Relaxed structures from a DFT study of interstitial F in Ga2O3 (R-3c)

They can include metastable forms and reference structures, such as a clean host or a free molecule. Learned potentials proposed many of the starting structures, and made any amorphous part.

A periodic cell (FGa32O48, charge -1), relaxed in r2SCAN:
81
Lattice="-4.9855 -8.6352 0 -9.971 0 0 -4.9855 -2.8784 -8.9624" pbc="T T T"
Ga -14.927 -8.62 -8.685
Ga -9.948 -8.619 -8.639
Ga -12.429 -4.296 -8.639
Ga -7.445 -4.308 -8.64
O -11.699 -8.778 -7.87
O -6.431 -5.745 -7.87
O -11.693 -2.698 -7.869
O -13.957 -10.065 -7.841
O -8.97 -10.057 -7.819
O -16.661 -8.736 -7.839
O -14.162 -7.056 -7.84
O -9.185 -7.048 -7.821
O -11.453 -5.743 -7.822
O -14.162 -4.422 -7.818
O -9.185 -4.432 -7.822
O -6.689 -2.741 -7.818
Ga -12.436 -7.204 -7.026
Ga -7.428 -7.169 -7.027
Ga -9.962 -2.853 -7.026
Ga -4.955 -2.863 -6.99
Ga -17.423 -10.054 -6.413
Ga -12.435 -10.065 -6.415
Ga -14.92 -5.739 -6.415
Ga -9.942 -5.742 -6.354
O -10.988 -7.335 -5.706
O -8.039 -5.853 -5.707
O -10.799 -4.042 -5.708
O -15.689 -10.155 -5.596
O -10.702 -10.201 -5.585
O -13.218 -8.516 -5.597
O -8.21 -8.484 -5.589
O -15.872 -7.192 -5.595
O -13.18 -5.874 -5.59
O -5.702 -4.175 -5.583
O -13.419 -2.853 -5.583
O -8.435 -2.871 -5.589
Ga -14.925 -8.62 -4.758
Ga -9.938 -8.627 -4.74
Ga -12.439 -4.303 -4.74
Ga -7.446 -4.297 -4.74
F -9.942 -5.743 -4.465
Ga -12.436 -7.185 -4.196
Ga -7.441 -7.181 -4.196
Ga -9.943 -2.856 -4.195
Ga -4.955 -2.864 -4.174
O -6.462 -8.629 -3.35
O -14.18 -7.307 -3.351
O -11.446 -8.61 -3.345
O -6.704 -5.609 -3.344
O -4.008 -4.291 -3.337
O -11.671 -3.001 -3.345
O -6.665 -2.969 -3.336
O -9.178 -1.283 -3.349
O -4.193 -1.329 -3.336
O -9.083 -7.443 -3.225
O -11.844 -5.63 -3.226
O -8.895 -4.15 -3.227
Ga -9.942 -5.743 -2.578
Ga -4.963 -5.743 -2.52
Ga -7.445 -1.417 -2.521
Ga -2.457 -1.428 -2.522
Ga -14.924 -8.619 -1.946
Ga -9.919 -8.635 -1.906
Ga -12.455 -4.314 -1.905
Ga -7.448 -4.278 -1.905
O -8.187 -8.785 -1.065
O -13.192 -8.742 -1.117
O -10.696 -7.055 -1.112
O -5.718 -7.061 -1.117
O -13.451 -5.739 -1.064
O -8.43 -5.74 -1.111
O -10.699 -4.435 -1.11
O -5.72 -4.428 -1.095
O -8.184 -2.704 -1.065
O -3.221 -2.746 -1.096
O -10.911 -1.425 -1.117
O -5.925 -1.42 -1.093
Ga -12.435 -7.175 -0.295
Ga -7.452 -7.186 -0.296
Ga -9.934 -2.863 -0.296
Ga -4.955 -2.864 -0.251

A periodic cell (FGa32O48, charge +1), relaxed in r2SCAN:
81
Lattice="-4.9855 -8.6352 0 -9.971 0 0 -4.9855 -2.8784 -8.9624" pbc="T T T"
Ga -9.95 -8.656 -8.664
Ga -14.945 -8.625 -8.673
Ga -12.414 -4.338 -8.688
Ga -7.481 -4.344 -8.687
O -14.003 -10.099 -7.878
O -8.939 -10.125 -7.891
O -11.701 -8.773 -7.861
O -16.686 -8.73 -7.868
O -6.469 -5.749 -7.85
O -9.201 -4.472 -7.851
O -11.673 -2.745 -7.89
O -14.18 -7.071 -7.836
O -9.198 -7.09 -7.843
O -11.46 -5.775 -7.841
O -14.144 -4.488 -7.849
O -6.751 -2.744 -7.842
Ga -5.023 -2.981 -7.227
Ga -12.437 -7.201 -7.009
Ga -7.457 -7.166 -7.016
Ga -9.988 -2.927 -7.019
Ga -12.623 -10.06 -6.533
Ga -17.388 -9.99 -6.533
Ga -14.926 -5.793 -6.402
Ga -9.941 -5.781 -6.435
F -13.08 -3.059 -5.74
O -15.714 -10.217 -5.626
O -13.256 -8.487 -5.616
O -8.212 -8.514 -5.601
O -15.924 -7.217 -5.6
O -10.93 -7.172 -5.571
O -13.185 -5.905 -5.584
O -8.207 -5.905 -5.607
O -10.675 -4.23 -5.591
O -5.708 -4.238 -5.604
O -8.47 -2.902 -5.626
O -4.964 -1.938 -5.643
O -11.179 -9.851 -5.346
Ga -14.961 -8.66 -4.775
Ga -7.457 -4.328 -4.809
Ga -9.904 -8.522 -4.677
Ga -12.32 -4.462 -4.681
Ga -12.466 -7.244 -4.175
Ga -7.419 -7.188 -4.189
Ga -9.939 -2.891 -4.195
Ga -4.984 -2.973 -4.022
O -6.48 -8.655 -3.36
O -14.193 -7.342 -3.353
O -6.686 -5.626 -3.359
O -3.936 -4.354 -3.38
O -8.959 -4.331 -3.372
O -11.679 -3.032 -3.366
O -6.721 -3.015 -3.358
O -9.193 -1.322 -3.378
O -9.147 -7.321 -3.334
O -11.677 -5.673 -3.315
O -4.228 -1.327 -3.328
O -11.468 -8.568 -3.237
Ga -9.926 -5.762 -2.526
Ga -4.963 -5.786 -2.523
Ga -2.474 -1.458 -2.542
Ga -7.463 -1.431 -2.537
Ga -14.942 -8.661 -1.962
Ga -7.456 -4.326 -1.952
Ga -9.957 -8.65 -1.89
Ga -12.425 -4.328 -1.9
O -13.215 -8.798 -1.123
O -8.209 -8.782 -1.115
O -10.688 -7.058 -1.104
O -5.716 -7.093 -1.115
O -13.428 -5.769 -1.13
O -8.437 -5.757 -1.125
O -10.692 -4.453 -1.121
O -5.71 -4.465 -1.14
O -8.211 -2.764 -1.127
O -3.236 -2.769 -1.126
O -10.933 -1.451 -1.113
O -5.945 -1.469 -1.111
Ga -12.443 -7.223 -0.354
Ga -7.459 -7.192 -0.344
Ga -9.941 -2.893 -0.3
Ga -4.97 -2.91 -0.286

A periodic cell (FGa32O48, charge +3), relaxed in r2SCAN:
81
Lattice="-4.9855 -8.6352 0 -9.971 0 0 -4.9855 -2.8784 -8.9624" pbc="T T T"
Ga -7.481 -4.411 -8.674
Ga -12.443 -4.289 -8.685
Ga -14.998 -8.636 -8.6
Ga -9.938 -8.621 -8.638
O -13.929 -10.06 -7.902
O -8.983 -10.081 -7.866
O -16.712 -8.763 -7.853
O -11.694 -8.788 -7.882
O -14.168 -7.077 -7.903
O -9.212 -7.048 -7.868
O -11.467 -5.76 -7.892
O -6.461 -5.79 -7.871
O -14.169 -4.448 -7.861
O -11.677 -2.723 -7.886
O -9.207 -4.456 -7.836
O -6.707 -2.86 -7.762
Ga -12.445 -7.182 -7.063
Ga -7.477 -7.187 -7.071
Ga -9.959 -2.868 -7.051
Ga -4.936 -2.897 -7.025
Ga -14.927 -5.751 -6.451
Ga -9.962 -5.735 -6.454
Ga -17.435 -10.068 -6.449
Ga -12.453 -10.033 -6.392
O -15.701 -10.176 -5.64
O -10.721 -10.22 -5.639
O -13.196 -8.468 -5.623
O -8.26 -8.488 -5.632
O -15.919 -7.199 -5.644
O -10.898 -7.18 -5.601
O -13.19 -5.878 -5.647
O -8.196 -5.872 -5.605
O -10.701 -4.175 -5.607
O -5.71 -4.195 -5.606
O -13.426 -2.854 -5.616
O -8.485 -2.816 -5.643
Ga -7.482 -4.227 -4.96
Ga -9.994 -8.685 -4.848
Ga -14.939 -8.623 -4.81
Ga -12.45 -4.293 -4.826
Ga -7.457 -7.251 -4.338
Ga -12.466 -7.163 -4.244
Ga -9.955 -2.84 -4.218
Ga -4.936 -2.849 -4.21
F -6.525 -5.59 -3.542
O -6.71 -2.915 -3.46
O -6.496 -8.578 -3.372
O -11.399 -8.533 -3.385
O -14.191 -7.287 -3.38
O -11.754 -5.586 -3.404
O -8.885 -4.308 -3.394
O -3.977 -4.276 -3.382
O -11.67 -2.982 -3.37
O -9.185 -1.264 -3.406
O -4.209 -1.234 -3.39
O -9.073 -7.166 -3.235
Ga -10.085 -5.63 -2.647
Ga -7.446 -1.301 -2.582
Ga -4.824 -5.724 -2.494
Ga -2.469 -1.417 -2.549
Ga -7.387 -3.987 -2.051
Ga -14.927 -8.644 -1.997
Ga -12.44 -4.264 -1.965
Ga -9.93 -8.623 -1.912
O -7.804 -6.506 -1.774
O -13.185 -8.7 -1.169
O -10.662 -4.44 -1.157
O -5.742 -4.438 -1.226
O -8.24 -2.626 -1.158
O -5.957 -1.426 -1.16
O -8.224 -8.869 -1.076
O -5.701 -7.065 -1.107
O -10.629 -6.985 -1.148
O -13.403 -5.718 -1.109
O -8.334 -5.447 -1.122
O -3.243 -2.761 -1.136
O -10.93 -1.417 -1.141
Ga -12.426 -7.174 -0.316
Ga -4.979 -2.868 -0.317
Ga -9.944 -2.842 -0.311
Ga -7.356 -7.462 -0.111

A periodic cell (FGa32O48, atomic moments summing to 0.9 μB), relaxed in r2SCAN:
81
Lattice="-4.9855 -8.6352 0 -9.971 0 0 -4.9855 -2.8784 -8.9624" pbc="T T T"
Ga -14.923 -8.615 -8.656
Ga -9.945 -8.624 -8.643
Ga -12.428 -4.3 -8.644
Ga -7.439 -4.305 -8.65
O -6.431 -5.742 -7.87
O -13.944 -10.056 -7.835
O -8.965 -10.061 -7.816
O -11.686 -8.761 -7.847
O -16.658 -8.749 -7.833
O -14.161 -7.05 -7.835
O -9.175 -7.048 -7.836
O -11.448 -5.746 -7.825
O -14.156 -4.427 -7.823
O -9.185 -4.424 -7.834
O -11.681 -2.718 -7.844
O -6.691 -2.737 -7.823
Ga -12.441 -7.192 -7.02
Ga -7.419 -7.174 -7.038
Ga -4.952 -2.867 -7.001
Ga -9.942 -2.845 -7.03
Ga -17.424 -10.055 -6.409
Ga -12.432 -10.065 -6.415
Ga -14.913 -5.739 -6.418
Ga -9.913 -5.75 -6.427
O -10.951 -7.307 -5.675
O -8.051 -5.852 -5.714
O -10.778 -4.087 -5.672
O -15.682 -10.171 -5.597
O -10.702 -10.207 -5.586
O -13.198 -8.508 -5.588
O -8.211 -8.482 -5.588
O -15.871 -7.192 -5.602
O -13.172 -5.881 -5.579
O -5.693 -4.174 -5.591
O -13.414 -2.856 -5.578
O -8.44 -2.873 -5.589
Ga -14.922 -8.617 -4.759
Ga -7.43 -4.295 -4.766
Ga -9.933 -8.656 -4.744
Ga -12.46 -4.306 -4.723
F -9.943 -5.742 -4.466
Ga -12.452 -7.191 -4.168
Ga -7.425 -7.178 -4.213
Ga -4.96 -2.866 -4.174
Ga -9.952 -2.831 -4.189
O -6.468 -8.627 -3.358
O -6.711 -5.604 -3.354
O -11.441 -8.61 -3.341
O -9.106 -7.397 -3.261
O -14.19 -7.308 -3.344
O -4.01 -4.29 -3.332
O -8.932 -4.178 -3.257
O -11.674 -3.003 -3.346
O -6.684 -2.977 -3.346
O -9.179 -1.279 -3.349
O -4.2 -1.313 -3.336
O -11.833 -5.632 -3.219
Ga -9.973 -5.733 -2.504
Ga -4.969 -5.743 -2.518
Ga -7.449 -1.419 -2.52
Ga -2.457 -1.426 -2.526
Ga -14.928 -8.614 -1.937
Ga -9.937 -8.641 -1.902
Ga -12.464 -4.31 -1.896
Ga -7.441 -4.291 -1.914
O -8.198 -8.765 -1.089
O -13.19 -8.746 -1.112
O -10.695 -7.061 -1.099
O -5.724 -7.056 -1.113
O -13.45 -5.742 -1.065
O -8.434 -5.737 -1.109
O -10.708 -4.436 -1.095
O -5.719 -4.432 -1.1
O -8.195 -2.721 -1.088
O -3.222 -2.733 -1.102
O -10.917 -1.42 -1.119
O -5.937 -1.43 -1.099
Ga -12.44 -7.178 -0.284
Ga -7.451 -7.182 -0.29
Ga -9.936 -2.858 -0.294
Ga -4.956 -2.867 -0.277

A periodic cell (FGa32O48, charge +2, atomic moments summing to 0.9 μB), relaxed in r2SCAN:
81
Lattice="-4.9855 -8.6352 0 -9.971 0 0 -4.9855 -2.8784 -8.9624" pbc="T T T"
Ga -7.479 -4.4 -8.681
Ga -12.443 -4.28 -8.691
Ga -14.979 -8.627 -8.61
Ga -9.926 -8.638 -8.64
O -13.922 -10.059 -7.903
O -8.96 -10.081 -7.852
O -16.692 -8.759 -7.861
O -11.682 -8.787 -7.879
O -14.183 -7.054 -7.872
O -9.208 -7.05 -7.874
O -11.471 -5.754 -7.907
O -6.467 -5.779 -7.866
O -14.172 -4.436 -7.86
O -11.666 -2.722 -7.884
O -9.203 -4.451 -7.843
O -6.701 -2.847 -7.772
Ga -12.442 -7.182 -7.064
Ga -7.471 -7.19 -7.062
Ga -9.947 -2.861 -7.055
Ga -4.936 -2.885 -7.018
Ga -17.433 -10.07 -6.451
Ga -9.963 -5.739 -6.462
Ga -12.44 -10.028 -6.403
Ga -14.933 -5.75 -6.445
O -8.247 -8.495 -5.653
O -15.7 -10.179 -5.638
O -10.708 -10.196 -5.626
O -13.213 -8.475 -5.631
O -15.933 -7.191 -5.628
O -10.933 -7.18 -5.648
O -13.197 -5.87 -5.643
O -8.2 -5.867 -5.615
O -10.699 -4.176 -5.611
O -5.717 -4.191 -5.602
O -13.421 -2.863 -5.616
O -8.475 -2.817 -5.642
Ga -7.486 -4.234 -4.941
Ga -14.949 -8.618 -4.803
Ga -9.977 -8.628 -4.814
Ga -12.447 -4.299 -4.817
Ga -7.499 -7.258 -4.304
Ga -12.466 -7.167 -4.252
Ga -9.953 -2.848 -4.22
Ga -4.937 -2.849 -4.209
F -6.535 -5.614 -3.527
O -6.711 -2.935 -3.451
O -11.442 -8.559 -3.397
O -6.496 -8.58 -3.367
O -14.186 -7.293 -3.386
O -9.194 -7.258 -3.401
O -11.741 -5.593 -3.407
O -8.883 -4.322 -3.397
O -3.985 -4.291 -3.376
O -11.669 -2.985 -3.377
O -9.195 -1.273 -3.399
O -4.201 -1.266 -3.389
Ga -10.046 -5.693 -2.663
Ga -7.448 -1.313 -2.583
Ga -4.827 -5.747 -2.472
Ga -2.466 -1.422 -2.549
Ga -14.915 -8.646 -1.979
Ga -9.917 -8.613 -1.954
Ga -12.427 -4.274 -1.969
Ga -7.399 -4.003 -2.032
O -7.836 -6.411 -1.665
O -13.17 -8.704 -1.162
O -10.619 -6.992 -1.157
O -10.674 -4.433 -1.169
O -5.744 -4.443 -1.222
O -8.242 -2.614 -1.158
O -5.943 -1.42 -1.17
O -8.212 -8.858 -1.097
O -5.635 -7.087 -1.091
O -13.383 -5.715 -1.107
O -3.238 -2.765 -1.136
O -10.927 -1.424 -1.14
O -8.415 -5.332 -1.029
Ga -12.409 -7.174 -0.322
Ga -4.978 -2.867 -0.328
Ga -9.949 -2.848 -0.309
Ga -7.325 -7.437 -0.144

A periodic cell (FGa32O48, charge +3), relaxed in r2SCAN:
81
Lattice="-4.9855 -8.6352 0 -9.971 0 0 -4.9855 -2.8784 -8.9624" pbc="T T T"
Ga -14.946 -8.665 -8.68
Ga -9.978 -8.679 -8.673
Ga -12.458 -4.379 -8.694
Ga -7.497 -4.355 -8.661
O -13.992 -10.118 -7.867
O -16.725 -8.764 -7.861
O -11.469 -5.808 -7.879
O -6.462 -5.742 -7.864
O -14.182 -4.493 -7.858
O -11.648 -2.805 -7.933
O -6.783 -2.777 -7.87
O -8.971 -10.149 -7.827
O -11.701 -8.816 -7.827
O -9.19 -7.163 -7.798
O -14.213 -7.109 -7.838
O -9.21 -4.526 -7.849
Ga -5.069 -2.954 -7.168
Ga -12.474 -7.24 -7.051
Ga -7.415 -7.132 -7.123
Ga -9.938 -2.947 -7.04
Ga -17.342 -10.159 -6.673
Ga -9.987 -5.81 -6.463
Ga -12.492 -10.123 -6.446
Ga -14.947 -5.827 -6.43
F -13.354 -3.146 -5.837
O -5.785 -4.25 -5.664
O -15.765 -10.26 -5.629
O -10.693 -10.313 -5.613
O -13.23 -8.567 -5.595
O -16.012 -7.28 -5.618
O -11.003 -7.207 -5.625
O -8.258 -6.055 -5.606
O -13.234 -5.948 -5.607
O -10.739 -4.247 -5.616
O -8.478 -2.946 -5.63
O -8.317 -8.869 -5.34
Ga -14.979 -8.696 -4.781
Ga -10.229 -8.639 -4.788
Ga -7.556 -4.419 -4.811
Ga -12.395 -4.483 -4.71
O -8.086 -9.997 -4.412
Ga -12.533 -7.245 -4.186
Ga -5.18 -3.097 -4.236
Ga -9.969 -2.933 -4.202
Ga -7.457 -7.201 -4.097
O -4.222 -1.512 -3.5
O -9.243 -7.452 -3.379
O -14.219 -7.348 -3.364
O -6.709 -5.632 -3.373
O -9.007 -4.397 -3.398
O -4.006 -4.343 -3.441
O -6.806 -3.061 -3.381
O -9.242 -1.355 -3.381
O -11.497 -8.689 -3.35
O -6.455 -8.613 -3.289
O -11.72 -5.71 -3.335
O -11.7 -3.072 -3.35
Ga -9.968 -5.805 -2.547
Ga -4.976 -5.781 -2.528
Ga -7.515 -1.495 -2.545
Ga -2.302 -1.483 -2.397
Ga -14.92 -8.63 -1.945
Ga -9.991 -8.597 -1.86
Ga -12.44 -4.359 -1.925
Ga -7.479 -4.363 -1.946
O -8.234 -8.828 -1.165
O -8.455 -5.813 -1.151
O -5.911 -1.491 -1.216
O -13.197 -8.812 -1.143
O -10.737 -7.058 -1.12
O -5.725 -7.093 -1.091
O -13.451 -5.778 -1.135
O -10.709 -4.478 -1.119
O -5.724 -4.482 -1.14
O -8.217 -2.79 -1.133
O -3.226 -2.789 -1.125
O -10.892 -1.44 -1.071
Ga -12.48 -7.227 -0.392
Ga -7.478 -7.23 -0.313
Ga -9.939 -2.92 -0.304
Ga -4.984 -2.92 -0.324

A periodic cell (FGa32O48, charge +2, atomic moments summing to 0.9 μB), relaxed in r2SCAN:
81
Lattice="-4.9855 -8.6352 0 -9.971 0 0 -4.9855 -2.8784 -8.9624" pbc="T T T"
Ga -14.924 -8.685 -8.631
Ga -9.92 -8.672 -8.643
Ga -12.398 -4.34 -8.627
F -6.423 -5.943 -7.934
O -9.419 -4.337 -7.856
O -6.609 -2.757 -7.909
O -13.932 -10.123 -7.8
O -8.953 -10.1 -7.803
O -16.659 -8.793 -7.795
O -11.657 -8.806 -7.822
O -14.161 -7.1 -7.816
O -9.175 -7.035 -7.808
O -11.425 -5.8 -7.802
O -14.185 -4.536 -7.828
O -11.697 -2.767 -7.78
O -8.153 -4.454 -7.366
Ga -12.43 -7.263 -6.999
Ga -4.931 -2.929 -6.997
Ga -7.505 -7.319 -6.905
Ga -10.033 -2.751 -6.844
Ga -17.473 -10.116 -6.385
Ga -12.424 -10.097 -6.393
Ga -10.05 -5.869 -6.296
Ga -14.82 -5.808 -6.328
O -10.696 -10.277 -5.588
O -13.204 -8.533 -5.588
O -10.946 -7.306 -5.552
O -15.919 -7.202 -5.614
O -13.122 -5.926 -5.562
O -8.25 -5.949 -5.572
O -5.75 -4.272 -5.65
O -10.676 -4.225 -5.551
O -13.428 -2.95 -5.574
O -15.748 -10.205 -5.51
O -8.223 -8.562 -5.535
O -8.457 -2.847 -5.521
Ga -14.919 -8.648 -4.751
Ga -7.469 -4.344 -4.771
Ga -9.957 -8.717 -4.719
Ga -12.408 -4.351 -4.72
Ga -4.959 -2.945 -4.177
Ga -12.415 -7.244 -4.137
Ga -7.45 -7.229 -4.115
Ga -9.908 -2.899 -4.089
O -14.154 -7.351 -3.352
O -6.672 -5.665 -3.357
O -6.673 -3.062 -3.354
O -11.436 -8.679 -3.315
O -6.439 -8.656 -3.343
O -9.18 -7.367 -3.322
O -11.662 -5.667 -3.318
O -8.944 -4.364 -3.326
O -3.962 -4.352 -3.331
O -11.663 -3.055 -3.331
O -4.212 -1.365 -3.343
O -9.148 -1.324 -3.325
Ga -2.464 -1.468 -2.658
Ga -9.934 -5.802 -2.494
Ga -4.929 -5.8 -2.517
Ga -7.407 -1.488 -2.517
Ga -7.41 -4.388 -1.962
Ga -14.857 -8.655 -1.945
Ga -9.925 -8.666 -1.904
Ga -12.409 -4.352 -1.906
O -10.773 -1.559 -1.179
O -13.151 -8.812 -1.073
O -8.137 -8.785 -1.148
O -10.675 -7.109 -1.065
O -5.678 -7.114 -1.113
O -13.393 -5.777 -1.075
O -8.415 -5.782 -1.089
O -10.669 -4.484 -1.086
O -5.69 -4.524 -1.109
O -8.083 -2.803 -1.11
O -3.181 -2.751 -1.072
O -5.884 -1.478 -1.074
Ga -12.421 -7.227 -0.262
Ga -7.419 -7.187 -0.292
Ga -9.759 -2.984 -0.341
Ga -4.957 -2.976 -0.346
Ga -2.204 -1.394 -0.003

A periodic cell (FGa32O48, charge +2, atomic moments summing to 0.9 μB), relaxed in r2SCAN:
81
Lattice="-4.9855 -8.6352 0 -9.971 0 0 -4.9855 -2.8784 -8.9624" pbc="T T T"
Ga -9.87 -8.6 -8.752
Ga -7.579 -4.517 -8.819
Ga -12.461 -4.258 -8.68
Ga -14.959 -8.568 -8.645
O -11.622 -10.627 -7.982
F -11.67 -8.429 -7.905
O -9.22 -7.036 -7.861
O -6.498 -5.782 -7.868
O -9.223 -4.425 -7.874
O -13.912 -10.006 -7.838
O -8.99 -10.036 -7.834
O -16.687 -8.73 -7.842
O -14.189 -7.009 -7.826
O -11.483 -5.681 -7.839
O -14.167 -4.408 -7.805
O -11.697 -2.697 -7.841
O -6.556 -3.319 -7.705
Ga -7.491 -7.174 -7.01
Ga -9.952 -2.847 -7.046
Ga -12.51 -6.981 -6.929
Ga -4.78 -2.854 -6.856
Ga -17.38 -9.999 -6.422
Ga -14.989 -5.721 -6.417
Ga -9.957 -5.707 -6.428
Ga -12.554 -9.972 -6.234
O -15.655 -10.151 -5.613
O -10.754 -10.161 -5.63
O -8.237 -8.465 -5.604
O -13.226 -8.386 -5.61
O -15.944 -7.159 -5.596
O -10.957 -7.141 -5.604
O -13.243 -5.808 -5.559
O -8.223 -5.845 -5.619
O -10.711 -4.138 -5.612
O -8.428 -2.87 -5.64
O -5.685 -4.164 -5.513
O -13.376 -2.781 -5.536
Ga -14.971 -8.573 -4.754
Ga -9.972 -8.588 -4.789
Ga -12.43 -4.265 -4.759
Ga -7.46 -4.296 -4.77
Ga -7.488 -7.153 -4.205
Ga -9.96 -2.842 -4.197
Ga -12.458 -7.137 -4.143
Ga -4.983 -2.851 -4.107
O -11.492 -8.599 -3.376
O -6.507 -8.586 -3.354
O -14.205 -7.29 -3.353
O -11.693 -5.583 -3.357
O -6.736 -5.595 -3.354
O -8.979 -4.269 -3.376
O -3.982 -4.283 -3.352
O -11.683 -2.978 -3.363
O -6.731 -2.954 -3.36
O -9.208 -1.264 -3.384
O -4.244 -1.258 -3.378
O -9.203 -7.281 -3.342
Ga -4.987 -5.707 -2.586
Ga -2.491 -1.42 -2.618
Ga -9.967 -5.7 -2.545
Ga -7.496 -1.393 -2.528
Ga -14.961 -8.602 -1.951
Ga -10.004 -8.616 -1.978
Ga -12.45 -4.313 -1.955
Ga -7.473 -4.241 -1.969
O -3.319 -2.77 -1.193
O -8.256 -8.808 -1.135
O -13.233 -8.724 -1.118
O -10.687 -7.04 -1.107
O -5.782 -7.011 -1.133
O -13.424 -5.76 -1.144
O -8.476 -5.653 -1.124
O -10.727 -4.417 -1.116
O -5.741 -4.431 -1.146
O -8.237 -2.701 -1.116
O -10.965 -1.423 -1.141
O -5.984 -1.403 -1.131
Ga -7.623 -7.172 -0.599
Ga -12.427 -7.175 -0.3
Ga -5.055 -2.866 -0.309
Ga -9.958 -2.848 -0.299

A periodic cell (FGa32O48, charge +1), relaxed in r2SCAN:
81
Lattice="-4.9855 -8.6352 0 -9.971 0 0 -4.9855 -2.8784 -8.9624" pbc="T T T"
Ga -12.35 -4.343 -8.753
Ga -14.995 -8.685 -8.684
Ga -10.006 -8.662 -8.687
Ga -7.591 -4.343 -8.606
O -14.742 -4.12 -8.498
O -14.028 -10.099 -7.865
O -9.028 -10.096 -7.854
O -16.729 -8.783 -7.865
O -11.745 -8.79 -7.874
O -9.232 -7.093 -7.879
O -11.471 -5.82 -7.886
O -6.527 -5.778 -7.882
O -6.837 -2.757 -7.858
O -11.724 -2.749 -7.891
O -14.246 -7.087 -7.847
O -9.294 -4.469 -7.847
O -13.786 -4.551 -7.452
Ga -12.483 -7.217 -7.041
Ga -7.519 -7.224 -7.041
Ga -10.023 -2.89 -7.018
Ga -5.09 -2.821 -7.003
Ga -17.498 -10.093 -6.452
Ga -12.543 -10.081 -6.451
Ga -14.989 -5.823 -6.364
Ga -10.016 -5.781 -6.444
O -5.784 -4.208 -5.662
O -15.762 -10.227 -5.621
O -10.806 -10.217 -5.622
O -13.272 -8.522 -5.63
O -8.278 -8.524 -5.618
O -15.991 -7.235 -5.619
O -10.983 -7.219 -5.629
O -13.238 -5.939 -5.572
O -8.269 -5.901 -5.636
O -10.782 -4.208 -5.624
O -8.513 -2.897 -5.612
O -13.496 -2.843 -5.564
Ga -14.997 -8.67 -4.817
Ga -10.017 -8.65 -4.809
Ga -12.512 -4.322 -4.802
Ga -7.527 -4.337 -4.802
Ga -12.485 -7.203 -4.208
Ga -7.517 -7.216 -4.209
Ga -10.014 -2.902 -4.21
Ga -5.035 -2.9 -4.214
O -6.528 -8.659 -3.376
O -11.514 -8.641 -3.399
O -14.239 -7.312 -3.411
O -9.24 -7.347 -3.377
O -11.739 -5.631 -3.375
O -6.757 -5.646 -3.396
O -9.029 -4.331 -3.374
O -4.046 -4.32 -3.379
O -11.745 -3.01 -3.374
O -6.762 -3.037 -3.39
O -9.25 -1.322 -3.376
O -4.317 -1.317 -3.395
Ga -2.609 -1.448 -2.653
Ga -10 -5.782 -2.57
Ga -5.026 -5.755 -2.561
Ga -7.492 -1.455 -2.598
Ga -14.898 -8.57 -2.05
Ga -10 -8.643 -1.97
Ga -12.504 -4.341 -1.982
Ga -7.51 -4.342 -1.971
F -10.991 -1.502 -1.337
O -13.179 -8.767 -1.212
O -8.235 -8.823 -1.151
O -10.769 -4.48 -1.154
O -5.77 -4.488 -1.156
O -5.954 -1.492 -1.175
O -10.748 -7.085 -1.148
O -5.766 -7.125 -1.14
O -13.482 -5.78 -1.149
O -8.49 -5.777 -1.138
O -8.262 -2.768 -1.122
O -3.24 -2.748 -1.139
Ga -12.488 -7.206 -0.321
Ga -7.514 -7.226 -0.322
Ga -9.974 -3.028 -0.303
Ga -4.986 -2.941 -0.327

A periodic cell (FGa32O48, charge -1), relaxed in r2SCAN:
81
Lattice="-4.9855 -8.6352 0 -9.971 0 0 -4.9855 -2.8784 -8.9624" pbc="T T T"
Ga -12.478 -4.315 -8.653
Ga -14.968 -8.644 -8.649
Ga -9.976 -8.625 -8.648
Ga -7.496 -4.322 -8.593
O -9.423 -4.411 -7.985
O -6.436 -5.9 -7.934
O -6.647 -2.637 -7.921
O -13.98 -10.082 -7.824
O -9.002 -10.064 -7.823
O -16.7 -8.772 -7.82
O -11.709 -8.737 -7.831
O -14.186 -7.091 -7.833
O -9.216 -7.048 -7.823
O -11.531 -5.774 -7.838
O -14.215 -4.448 -7.83
O -11.739 -2.745 -7.819
Ga -12.475 -7.197 -6.997
Ga -7.487 -7.202 -6.963
Ga -9.987 -2.874 -6.982
Ga -4.989 -2.88 -6.982
F -7.59 -4.362 -6.705
Ga -17.46 -10.081 -6.413
Ga -12.468 -10.064 -6.423
Ga -14.963 -5.764 -6.433
Ga -9.982 -5.757 -6.438
O -15.746 -10.186 -5.575
O -10.734 -10.21 -5.584
O -8.249 -8.553 -5.571
O -13.239 -8.492 -5.587
O -15.95 -7.189 -5.575
O -10.969 -7.205 -5.589
O -13.22 -5.884 -5.588
O -10.717 -4.188 -5.586
O -13.426 -2.877 -5.577
O -5.62 -4.203 -5.494
O -8.522 -2.717 -5.456
O -8.352 -6.045 -5.441
Ga -14.969 -8.632 -4.753
Ga -9.984 -8.637 -4.755
Ga -12.463 -4.319 -4.759
Ga -7.494 -4.321 -4.817
Ga -12.474 -7.196 -4.181
Ga -4.98 -2.89 -4.153
Ga -7.508 -7.214 -4.131
Ga -9.98 -2.852 -4.144
O -11.506 -8.637 -3.356
O -14.207 -7.316 -3.351
O -11.712 -5.633 -3.354
O -9.002 -4.318 -3.352
O -6.518 -8.634 -3.328
O -9.241 -7.366 -3.292
O -6.733 -5.628 -3.345
O -3.987 -4.317 -3.312
O -11.708 -3.004 -3.335
O -6.727 -3.012 -3.346
O -9.25 -1.278 -3.298
O -4.24 -1.324 -3.329
Ga -9.976 -5.766 -2.53
Ga -4.994 -5.754 -2.529
Ga -7.497 -1.443 -2.536
Ga -2.505 -1.444 -2.487
Ga -7.49 -4.32 -1.958
Ga -14.974 -8.637 -1.908
Ga -9.987 -8.644 -1.91
Ga -12.47 -4.321 -1.917
O -6.024 -1.446 -1.156
O -13.239 -8.76 -1.093
O -8.241 -8.768 -1.099
O -10.747 -7.078 -1.089
O -5.741 -7.043 -1.135
O -13.449 -5.757 -1.093
O -8.459 -5.764 -1.113
O -10.719 -4.481 -1.143
O -5.753 -4.441 -1.113
O -8.257 -2.761 -1.117
O -3.261 -2.756 -1.099
O -10.964 -1.448 -1.096
Ga -12.479 -7.198 -0.264
Ga -7.472 -7.19 -0.296
Ga -9.979 -2.907 -0.302
Ga -5.023 -2.866 -0.314
